Trigonal KLi3Nb4O12 from first principles

KLi3Nb4O12 was derived from LiTaO3 (R3c) by replacing Ta by Nb, then replacing 25% of the Li by K in an ordered pattern.

Quantum ESPRESSO relaxed the cell in PBEsol, with GBRV 1.5 ultrasoft PBEsol pseudopotentials, cutoffs of 45 Ry for the orbitals and 360 Ry for the density, and Gaussian smearing of 0.02 eV. That geometry also served for LDA (VASP). A copy was also relaxed with the machine-learned potential MACE-MPA-0.

Computing times, on virtual CPUs of a shared server
Method | k-points | One run
PBEsol (Quantum ESPRESSO) | 5×5×5 | 3.6 min on 8 CPUs
LDA (VASP) | 5×5×5 | not given
MACE-MPA-0 | n/a | 1 s on 1 CPU
One run is the wall time to compute the 20-atom cell from scratch, at fixed geometry with those k-points, plus any analysis of its bands, orbitals and charges, which differs between methods.

Band gap (eV): PBEsol gives 3.09, LDA gives 3.01
Formation energy (eV/atom): PBEsol gives −2.597, MACE-MPA-0 gives −2.588
Volume per atom (Å³): PBEsol gives 11.38, MACE-MPA-0 gives 12.04
Bulk modulus (GPa): MACE-MPA-0 gives 77

In PBEsol the gap is nearly direct in this ordered cell; the valence edge is mainly O p; the conduction edge is mainly Nb d.

At 0 K, MACE-MPA-0 finds no imaginary vibration in a supercell of 80 atoms. Its PBEsol energy of mixing from LiNbO3 and KNbO3 in the R3c structure is +46 meV/atom.

{"space_group": "R3 (No. 146, hexagonal axes)", "abc_angstrom": [5.33, 5.33, 27.748], "angles": [90, 90, 120], "sites": [["K", "3a", 0, 0, 0.8749], ["Li", "3a", 0, 0, 0.3586], ["Li", "3a", 0, 0, 0.6033], ["Li", "3a", 0, 0, 0.1081], ["O", "9b", 0.326, 0.0542, 0.0492], ["O", "9b", 0.1413, 0.345, 0.2158], ["O", "9b", 0.6119, 0.0036, 0.1297], ["O", "9b", 0.3284, 0.2647, 0.3002], ["Nb", "3a", 0, 0, 0.4951], ["Nb", "3a", 0, 0, 0.0004], ["Nb", "3a", 0, 0, 0.7478], ["Nb", "3a", 0, 0, 0.2508]]}